In9Al2GaTe3Se9 (P31m)

This crystal was modelled from In3GaTeSe3 (P3m1; itself made from InSe by substitution) by replacing 66.7% of the Ga by Al in an ordered pattern.

Method
PBE+D3(BJ): plane-wave DFT, gave the structure
PBE0: hybrid DFT, at the PBE+D3(BJ) geometry
PET-OMAD-S+D3(BJ): machine-learned potential, relaxed for itself

Computing times, on virtual CPUs of a shared Intel Xeon (Granite Rapids) server
Method | k-points | One run
PBE+D3(BJ) | 3×3×1 | 2.2 min on 2 CPUs
r2SCAN+D3(BJ)-ATM+SOC | 3×3×1 | 3.5 min on 6 CPUs
PBE0 | 2×2×1 | 6.4 min on 2 CPUs
PET-OMAD-S+D3(BJ) | n/a | under 1 s on 1 CPU
One run is the wall time to compute the 24-atom cell from scratch, at fixed geometry with those k-points, plus any analysis of its bands, orbitals and charges, which differs between methods.

Spin-orbit coupling is left out of the properties listed below, though the crystal holds Te.

Structure
data_In9Al2GaTe3Se9
_symmetry_space_group_name_H-M 'P31m'
_symmetry_Int_Tables_number 157
_cell_length_a 6.993
_cell_length_b 6.993
_cell_length_c 16.903
_cell_angle_alpha 90
_cell_angle_beta 90
_cell_angle_gamma 120
loop_
_atom_site_label
_atom_site_fract_x
_atom_site_fract_y
_atom_site_fract_z
Al1 0.3333 0.6667 0.3282
Ga1 0 0 0.3198
Se1 0.3333 0.6667 0.9112
Se2 0 0 0.9111
Se3 0.3333 0.6667 0.5939
Se4 0 0 0.5941
Se5 0 0.6633 0.0926
In1 0 0.6665 0.6705
In2 0.3333 0.6667 0.1711
In3 0 0 0.1643
In4 0 0.6665 0.8357
Te1 0 0.6702 0.402

Properties
Property | PBE+D3(BJ) | PBE0 | PET-OMAD-S+D3(BJ)
Band gap (eV) | 0.52 | 1.90 | n/a
Formation energy (eV/atom) | −0.427 | n/a | −0.376
Volume per atom (Å³) | 29.83 | n/a | 27.76
Bulk modulus (GPa) | 26 | n/a | 34
Harmonic-mean electron mass (m_e) | 0.094 | n/a | n/a

In PBE+D3(BJ) the gap is direct in this ordered cell.

Stability
At 0 K, PBE+D3(BJ) finds no imaginary vibration at the zone centre.